Relaxed structures: Hf3SnO8

In Hf3SnO8, one Hf atom in 6 (site 1 of 3) was replaced by In or Bi. All runs used one cell of 24 atoms, in which the atoms and the lattice relaxed.

In substituting for Hf (site 1 of 3) in Hf3SnO8 (P2), 1 in 6, spin-polarized, relaxed in r2SCAN:
24
Lattice="-4.8497 0 -5.2421 4.9297 0 -5.2538 4.8897 -5.7553 -0.0058" pbc="T T T"
O 3.598 -4.476 -9.543
O 1.393 -3.296 -8.799
O 1.227 -0.448 -8.707
Sn 2.505 -4.884 -7.875
Hf 0.065 -2.046 -7.873
O 3.617 -3.296 -6.95
O -1.06 -0.406 -6.979
O 1.412 -4.476 -6.206
O 6.299 -4.538 -6.154
O 1.121 -1.636 -6.123
Hf 4.93 -5.742 -5.254
Hf 2.477 -2.864 -5.251
In 0.04 -5.753 -5.248
Hf -2.397 -2.864 -5.245
O 3.561 -4.538 -4.353
O -1.041 -1.636 -4.373
O 3.811 -1.68 -4.317
O 1.361 -3.309 -3.538
O 1.14 -0.406 -3.517
Sn 2.465 -4.875 -2.627
Hf 0.015 -2.046 -2.623
O -1.147 -0.448 -1.789
O 3.569 -3.309 -1.716
O 1.119 -1.68 -0.937

In substituting for Hf (site 1 of 3) in Hf3SnO8 (P2), 1 in 6, spin-polarized, relaxed in PBEsol:
24
Lattice="-4.8578 0 -5.2187 4.9388 0 -5.2312 4.8983 -5.738 -0.0062" pbc="T T T"
O 3.613 -4.441 -9.498
O 1.39 -3.299 -8.774
O 1.232 -0.468 -8.679
Sn 2.51 -4.888 -7.841
Hf 0.071 -2.056 -7.832
O 3.629 -3.299 -6.907
O -1.058 -0.422 -6.94
O 1.407 -4.441 -6.183
O 6.311 -4.513 -6.124
O 1.123 -1.617 -6.1
In 0.041 -5.723 -5.225
Hf 4.939 -5.71 -5.231
Hf -2.404 -2.836 -5.221
Hf 2.485 -2.836 -5.229
O -1.042 -1.617 -4.35
O 3.567 -4.513 -4.339
O 3.818 -1.666 -4.286
O 1.364 -3.304 -3.533
O 1.139 -0.422 -3.51
Sn 2.469 -4.878 -2.616
Hf 0.01 -2.056 -2.618
O -1.151 -0.468 -1.771
O 3.575 -3.304 -1.698
O 1.121 -1.666 -0.945

Bi substituting for Hf (site 1 of 3) in Hf3SnO8 (P2), 1 in 6, spin-polarized, relaxed in r2SCAN:
24
Lattice="-4.8711 0 -5.2201 5.0035 0 -5.28 4.9373 -5.7512 -0.0299" pbc="T T T"
O 3.668 -4.399 -9.504
O 1.437 -3.303 -8.828
O 1.314 -0.495 -8.704
Sn 2.568 -4.915 -7.89
Hf 0.125 -2.089 -7.809
O 3.699 -3.303 -6.952
O -1.027 -0.419 -6.975
O 1.468 -4.399 -6.276
O 6.397 -4.531 -6.199
O 1.168 -1.625 -6.105
Bi 0.066 -5.705 -5.25
Hf 5.004 -5.705 -5.28
Hf 2.567 -2.842 -5.268
Hf 7.44 -2.842 -5.292
O 3.61 -4.531 -4.361
O -1.036 -1.625 -4.395
O 3.889 -1.674 -4.296
O 1.394 -3.326 -3.584
O 1.16 -0.419 -3.525
Hf 0.007 -2.089 -2.691
Sn 2.502 -4.87 -2.64
O -1.182 -0.495 -1.796
O 3.609 -3.326 -1.696
O 1.115 -1.674 -0.984

Bi substituting for Hf (site 1 of 3) in Hf3SnO8 (P2), 1 in 6, spin-polarized, relaxed in PBEsol:
24
Lattice="-4.8795 0 -5.1926 5.0208 0 -5.2603 4.9502 -5.7212 -0.0338" pbc="T T T"
O 3.705 -4.342 -9.447
O 1.44 -3.302 -8.812
O 1.339 -0.524 -8.68
Sn 2.581 -4.909 -7.857
Hf 0.139 -2.104 -7.765
O 3.723 -3.302 -6.901
O -1.017 -0.436 -6.937
O 1.458 -4.342 -6.266
O 6.421 -4.494 -6.177
O 1.174 -1.597 -6.08
Hf 5.021 -5.653 -5.26
Bi 0.071 -5.663 -5.226
Hf -2.438 -2.805 -5.208
Hf 2.579 -2.805 -5.245
O -1.033 -1.597 -4.373
O 3.621 -4.494 -4.344
O 3.901 -1.653 -4.261
O 1.399 -3.318 -3.585
O 1.158 -0.436 -3.515
Hf 0.003 -2.104 -2.688
Sn 2.51 -4.86 -2.63
O -1.198 -0.524 -1.773
O 3.622 -3.318 -1.675
O 1.12 -1.653 -0.999
